Relaxed structures: AlHf4N4

Hydrostatic pressure was applied to AlHf4N4. The atoms and the lattice relaxed at each pressure.

AlHf4N4 (I4/m), relaxed in GAM (VASP):
{"group": "I4/m", "cell": {"a": 7.074, "c": 4.512}, "sites": [["Al", "2a", 0, 0, 0], ["Hf", "8h", 0.1024, 0.7015, 0.5], ["N", "8h", 0.0958, 0.7005, 0]]}

AlHf4N4 (I4/m), relaxed in LDA (SIESTA):
{"group": "I4/m", "cell": {"a": 6.904, "c": 4.438}, "sites": [["Al", "2a", 0, 0, 0], ["Hf", "8h", 0.1003, 0.697, 0.5], ["N", "8h", 0.0946, 0.7119, 0]]}

AlHf4N4 (I4/m), at 4 GPa, relaxed in r2SCAN (our DFT code):
{"group": "I4/m", "cell": {"a": 6.951, "c": 4.486}, "sites": [["Al", "2a", 0, 0, 0], ["Hf", "8h", 0.0996, 0.6987, 0.5], ["N", "8h", 0.0945, 0.7113, 0]]}

AlHf4N4 (I4/m), at 4 GPa, relaxed in PBEsol (our DFT code):
{"group": "I4/m", "cell": {"a": 6.927, "c": 4.456}, "sites": [["Al", "2a", 0, 0, 0], ["Hf", "8h", 0.1001, 0.6977, 0.5], ["N", "8h", 0.0944, 0.7117, 0]]}

AlHf4N4 (I4/m), at 4 GPa, relaxed in GAM (VASP):
{"group": "I4/m", "cell": {"a": 6.998, "c": 4.494}, "sites": [["Al", "2a", 0, 0, 0], ["Hf", "8h", 0.1002, 0.7009, 0.5], ["N", "8h", 0.0943, 0.707, 0]]}

AlHf4N4 (I4/m), at 4 GPa, relaxed in HSE06 (our DFT code):
{"group": "I4/m", "cell": {"a": 6.951, "c": 4.48}, "sites": [["Al", "2a", 0, 0, 0], ["Hf", "8h", 0.1002, 0.6973, 0.5], ["N", "8h", 0.0949, 0.7121, 0]]}

AlHf4N4 (I4/m), at 8 GPa, relaxed in r2SCAN (our DFT code):
{"group": "I4/m", "cell": {"a": 6.91, "c": 4.465}, "sites": [["Al", "2a", 0, 0, 0], ["Hf", "8h", 0.0988, 0.6993, 0.5], ["N", "8h", 0.0942, 0.7121, 0]]}

AlHf4N4 (I4/m), at 8 GPa, relaxed in PBEsol (our DFT code):
{"group": "I4/m", "cell": {"a": 6.886, "c": 4.434}, "sites": [["Al", "2a", 0, 0, 0], ["Hf", "8h", 0.0993, 0.6983, 0.5], ["N", "8h", 0.0941, 0.7125, 0]]}

AlHf4N4 (I4/m), at 8 GPa, relaxed in GAM (VASP):
{"group": "I4/m", "cell": {"a": 6.947, "c": 4.471}, "sites": [["Al", "2a", 0, 0, 0], ["Hf", "8h", 0.099, 0.7007, 0.5], ["N", "8h", 0.0938, 0.7097, 0]]}

AlHf4N4 (I4/m), at 8 GPa, relaxed in HSE06 (our DFT code):
{"group": "I4/m", "cell": {"a": 6.91, "c": 4.459}, "sites": [["Al", "2a", 0, 0, 0], ["Hf", "8h", 0.0994, 0.6979, 0.5], ["N", "8h", 0.0946, 0.713, 0]]}

AlHf4N4 (I4/m), at 16 GPa, relaxed in r2SCAN (our DFT code):
{"group": "I4/m", "cell": {"a": 6.837, "c": 4.426}, "sites": [["Al", "2a", 0, 0, 0], ["Hf", "8h", 0.0975, 0.7003, 0.5], ["N", "8h", 0.0937, 0.7135, 0]]}

AlHf4N4 (I4/m), at 16 GPa, relaxed in PBEsol (our DFT code):
{"group": "I4/m", "cell": {"a": 6.812, "c": 4.397}, "sites": [["Al", "2a", 0, 0, 0], ["Hf", "8h", 0.0979, 0.6995, 0.5], ["N", "8h", 0.0935, 0.7139, 0]]}

AlHf4N4 (I4/m), at 16 GPa, relaxed in GAM (VASP):
{"group": "I4/m", "cell": {"a": 6.864, "c": 4.43}, "sites": [["Al", "2a", 0, 0, 0], ["Hf", "8h", 0.0975, 0.7014, 0.5], ["N", "8h", 0.0932, 0.7119, 0]]}

AlHf4N4 (I4/m), at 16 GPa, relaxed in HSE06 (our DFT code):
{"group": "I4/m", "cell": {"a": 6.838, "c": 4.419}, "sites": [["Al", "2a", 0, 0, 0], ["Hf", "8h", 0.0981, 0.6989, 0.5], ["N", "8h", 0.094, 0.7143, 0]]}

AlHf4N4 (I4/m), at 16 GPa, relaxed in LDA (SIESTA):
{"group": "I4/m", "cell": {"a": 6.756, "c": 4.363}, "sites": [["Al", "2a", 0, 0, 0], ["Hf", "8h", 0.0975, 0.6996, 0.5], ["N", "8h", 0.0933, 0.7145, 0]]}
